Relaxed structures: AgCuAl2

In AgCuAl2, every Ag atom was replaced by Ti, Co or Ni. Each began in the structure of AgCuAl2, and the atoms and the lattice relaxed within its symmetry.

NiCuAl2 (R3m), held on the lattice of AgCuAl2, relaxed in PBE (VASP):
{"group": "R3m", "cell": {"a": 2.886, "c": 25.941}, "sites": [["Al", "3a", 0, 0, 0.7555], ["Al", "3a", 0, 0, 0.9894], ["Cu", "3a", 0, 0, 0.5043], ["Ni", "3a", 0, 0, 0.2508]]}
